Relaxed structures: ZnRhF6

Films of ZnRhF6 with (10-10) faces were cut to different thicknesses. Each has the bulk's composition, and bare surfaces. The in-plane lattice was held at the bulk's, and all atoms relaxed.

The (10-10) surface of ZnRhF6 (R-3), 4.3 Å film, spin-polarized, relaxed in r2SCAN:
24
Lattice="4.9781 0 0 0 13.6646 0 0 0 16.1743" pbc="T T F"
F 1.309 8.478 5.661
F 3.231 2.189 6.081
F 0.868 3.456 6.674
F 1.207 11.372 6.661
Zn 2.119 9.275 7.023
F 3.213 4.928 7.074
F 3.793 10.279 7.068
Rh 2.529 3.021 7.539
F 0.869 6.278 7.571
F 3.972 12.971 7.58
F 3.104 7.788 8.048
F 1.874 1.322 8.126
Zn 0 4.555 8.087
Rh 0 11.387 8.087
F 4.109 2.832 8.603
Rh 2.449 6.088 8.636
F 1.006 9.803 8.594
F 1.765 4.182 9.101
F 1.185 12.495 9.106
Zn 2.859 13.5 9.151
F 4.11 5.654 9.5
F 3.771 11.402 9.513
F 1.747 6.921 10.093
F 3.669 0.632 10.513

The (10-10) surface of ZnRhF6 (R-3), 4.3 Å film, spin-polarized, relaxed in PBEsol:
24
Lattice="5.0115 0 0 0 13.5867 0 0 0 16.1743" pbc="T T F"
F 1.333 8.465 5.661
F 3.237 2.192 6.067
F 0.883 3.443 6.671
F 1.241 11.309 6.68
Zn 2.153 9.241 7.03
F 3.84 10.226 7.039
F 3.218 4.902 7.068
Rh 2.545 3.016 7.542
F 0.87 6.255 7.592
F 4.022 12.894 7.572
F 3.121 7.742 8.048
F 1.891 1.315 8.126
Zn 0 4.529 8.087
Rh 0 11.322 8.087
F 4.141 2.802 8.582
Rh 2.467 6.042 8.632
F 0.99 9.75 8.602
F 1.793 4.156 9.106
F 1.171 12.419 9.135
Zn 2.859 13.403 9.144
F 4.129 5.615 9.503
F 3.771 11.336 9.494
F 1.775 6.866 10.107
F 3.679 0.593 10.513

The (10-10) surface of ZnRhF6 (R-3), 5.8 Å film, spin-polarized, relaxed in r2SCAN:
32
Lattice="4.9781 0 0 0 13.6646 0 0 0 17.6211" pbc="T T F"
F 4.84 11.255 5.529
F 3.243 2.901 5.828
F 3.202 9.439 6.603
Rh 4.257 11.002 7.24
F 2.742 12.109 7.187
F 1.373 3.882 7.413
F 2.122 1.164 7.61
Rh 2.996 2.859 7.633
F 1.062 6.702 7.573
Zn 2.076 8.249 7.59
F 0.762 9.787 7.756
F 0.265 12.588 7.792
F 3.861 4.571 7.887
F 4.636 1.795 8.014
F 3.716 7.617 8.542
Zn 0.619 5.145 8.757
Zn 1.87 13.075 8.864
F 3.751 10.602 9.08
F 2.832 2.76 9.607
F 3.607 13.648 9.734
F 2.224 5.632 9.829
F 1.727 8.433 9.865
Rh 4.471 1.696 9.988
F 0.367 3.391 10.012
Zn 0.413 9.97 10.031
F 1.427 11.518 10.048
F 1.116 0.673 10.208
F 4.725 6.111 10.434
Rh 3.21 7.217 10.381
F 4.266 8.781 11.018
F 4.225 1.653 11.793
F 2.627 6.965 12.093

The (10-10) surface of ZnRhF6 (R-3), 5.8 Å film, spin-polarized, relaxed in PBEsol:
32
Lattice="5.0115 0 0 0 13.5867 0 0 0 17.6211" pbc="T T F"
F 4.776 11.214 5.522
F 3.236 2.898 5.838
F 3.211 9.403 6.662
F 2.738 12.095 7.169
Rh 4.261 10.954 7.263
F 1.393 3.869 7.45
F 2.103 1.176 7.605
F 1.069 6.648 7.554
Zn 2.073 8.2 7.642
Rh 3.01 2.851 7.65
F 0.756 9.734 7.767
F 0.23 12.513 7.804
F 3.898 4.553 7.865
F 4.638 1.784 7.999
F 3.751 7.525 8.521
Zn 0.597 5.136 8.785
Zn 1.909 12.98 8.836
F 3.766 10.591 9.1
F 2.879 2.745 9.622
F 2.276 5.603 9.817
F 3.619 13.563 9.756
F 1.75 8.382 9.854
Rh 4.508 1.678 9.971
F 0.402 3.353 10.016
Zn 0.433 9.916 9.98
F 1.436 11.468 10.067
F 1.113 0.66 10.171
Rh 3.256 7.162 10.358
F 4.779 6.02 10.452
F 4.306 8.713 10.959
F 4.282 1.631 11.783
F 2.742 6.902 12.099

The (10-10) surface of ZnRhF6 (R-3), 7.2 Å film, spin-polarized, relaxed in r2SCAN:
40
Lattice="4.9781 0 0 0 13.6646 0 0 0 19.0679" pbc="T T F"
F 1.55 8.178 5.546
F 3.771 4.074 6.393
Zn 2.559 9.119 6.639
F 4.051 10.3 6.612
F 0.612 12.489 6.574
F 4.37 1.524 6.944
F 1.202 3.543 6.94
Rh 2.843 2.543 7.037
F 1.918 1.096 7.849
F 1.496 10.307 7.84
Rh 4.948 11.451 7.939
F 3.378 12.513 8.134
Zn 0.029 4.476 8.218
F 1.593 5.777 8.216
F 3.197 7.942 8.154
F 3.283 3.317 8.671
F 0.85 12.6 9.252
F 4.094 5.73 9.373
F 4.245 10.314 9.352
Zn 2.489 0 9.534
Rh 2.489 6.832 9.534
F 0.734 3.35 9.716
F 0.884 7.934 9.695
F 4.128 1.065 9.816
F 1.696 10.347 10.397
F 1.601 1.152 10.933
F 1.781 5.723 10.913
F 3.385 7.888 10.852
Zn 4.949 9.189 10.85
Rh 0.03 2.213 11.129
F 3.482 3.358 11.228
F 3.061 12.569 11.219
Rh 2.135 11.121 12.031
F 3.776 10.121 12.127
F 0.608 12.14 12.124
Zn 2.419 4.545 12.429
F 4.366 1.175 12.494
F 0.927 3.365 12.456
F 1.207 9.591 12.675
F 3.429 5.486 13.522

The (10-10) surface of ZnRhF6 (R-3), 7.2 Å film, spin-polarized, relaxed in PBEsol:
40
Lattice="5.0115 0 0 0 13.5867 0 0 0 19.0679" pbc="T T F"
F 1.668 8.217 5.352
F 3.847 4.08 6.438
Zn 2.538 9.037 6.64
F 0.545 12.409 6.555
F 4.078 10.212 6.656
F 1.254 3.528 6.925
F 4.427 1.519 6.964
Rh 2.893 2.535 7.058
F 1.961 1.067 7.842
F 1.504 10.253 7.82
Rh 4.964 11.374 7.941
F 3.218 7.919 8.143
F 3.383 12.438 8.14
Zn 0.03 4.464 8.172
F 1.56 5.775 8.199
F 3.301 3.306 8.696
F 0.824 12.524 9.221
F 4.087 5.705 9.36
F 4.295 10.263 9.364
Zn 2.506 0 9.534
Rh 2.506 6.793 9.534
F 0.717 3.323 9.704
F 0.924 7.882 9.708
F 4.188 1.062 9.847
F 1.711 10.28 10.372
F 1.628 1.149 10.928
F 1.794 5.668 10.925
F 3.452 7.811 10.869
Zn 4.981 9.123 10.896
Rh 0.047 2.213 11.127
F 3.508 3.334 11.248
F 3.051 12.52 11.226
Rh 2.118 11.052 12.01
F 3.758 10.059 12.143
F 0.585 12.068 12.104
F 0.933 3.375 12.412
Zn 2.474 4.55 12.428
F 4.467 1.177 12.513
F 1.165 9.506 12.63
F 3.343 5.37 13.716
